Relaxed structures: AlAs

In AlAs, one As atom in 18 was replaced by O or Cl. All runs used one cell of 36 atoms, in which the atoms and the lattice relaxed.

Cl substituting for As in AlAs (P63/mmc), 1 in 18, relaxed in r2SCAN:
{"group": "R3m", "cell": {"a": 11.235, "c": 18.056}, "sites": [["Al", "9b", 0.2122, 0.4244, 0.2716], ["Al", "9b", 0.214, 0.428, 0.4533], ["Al", "9b", 0.2189, 0.1095, 0.4412], ["Al", "9b", 0.2195, 0.1098, 0.9474], ["Al", "9b", 0.2208, 0.4416, 0.7765], ["Al", "9b", 0.2222, 0.1111, 0.2756], ["As", "3a", 0, 0, 0.0276], ["As", "3a", 0, 0, 0.3585], ["As", "9b", 0.1071, 0.2142, 0.5339], ["As", "9b", 0.1093, 0.2186, 0.1895], ["As", "9b", 0.1106, 0.2211, 0.8597], ["As", "18c", 0.0044, 0.3344, 0.3613], ["Cl", "3a", 0, 0, 0.7002]]}

Cl substituting for As in AlAs (P63/mmc), 1 in 18, relaxed in PBEsol:
{"group": "R3m", "cell": {"a": 11.194, "c": 18.054}, "sites": [["Al", "9b", 0.2133, 0.4265, 0.2734], ["Al", "9b", 0.2144, 0.4288, 0.4518], ["Al", "9b", 0.2186, 0.1093, 0.4423], ["Al", "9b", 0.219, 0.1095, 0.9466], ["Al", "9b", 0.221, 0.442, 0.7766], ["Al", "9b", 0.222, 0.111, 0.2756], ["As", "3a", 0, 0, 0.0283], ["As", "3a", 0, 0, 0.3586], ["As", "9b", 0.1073, 0.2146, 0.5337], ["As", "9b", 0.1097, 0.2193, 0.19], ["As", "9b", 0.1102, 0.2204, 0.8592], ["As", "18c", 0.0027, 0.3339, 0.3612], ["Cl", "3a", 0, 0, 0.6977]]}

Cl substituting for As in AlAs (P63/mmc), 1 in 18, relaxed in r2SCAN+rVV10:
{"group": "R3m", "cell": {"a": 11.204, "c": 18.021}, "sites": [["Al", "9b", 0.2125, 0.4249, 0.6053], ["Al", "9b", 0.2141, 0.4282, 0.7863], ["Al", "9b", 0.219, 0.1095, 0.7748], ["Al", "9b", 0.2195, 0.1097, 0.2806], ["Al", "9b", 0.2209, 0.4417, 0.1098], ["Al", "9b", 0.2221, 0.1111, 0.609], ["As", "3a", 0, 0, 0.3611], ["As", "3a", 0, 0, 0.6919], ["As", "9b", 0.1072, 0.2143, 0.8671], ["As", "9b", 0.1094, 0.2188, 0.523], ["As", "9b", 0.1105, 0.221, 0.193], ["As", "18c", 0.0041, 0.3343, 0.6946], ["Cl", "3a", 0, 0, 0.0329]]}

Cl substituting for As in AlAs (P63/mmc), 1 in 18, relaxed in HSE06:
{"group": "R3m", "cell": {"a": 11.207, "c": 18.058}, "sites": [["Al", "9b", 0.2126, 0.4252, 0.6058], ["Al", "9b", 0.214, 0.428, 0.7859], ["Al", "9b", 0.2186, 0.1093, 0.775], ["Al", "9b", 0.2191, 0.1095, 0.2804], ["Al", "9b", 0.2209, 0.4418, 0.1099], ["Al", "9b", 0.222, 0.111, 0.6089], ["As", "3a", 0, 0, 0.3612], ["As", "3a", 0, 0, 0.6919], ["As", "9b", 0.1072, 0.2144, 0.8674], ["As", "9b", 0.1095, 0.2189, 0.523], ["As", "9b", 0.1104, 0.2208, 0.1926], ["As", "18c", 0.0035, 0.3339, 0.6946], ["Cl", "3a", 0, 0, 0.0322]]}
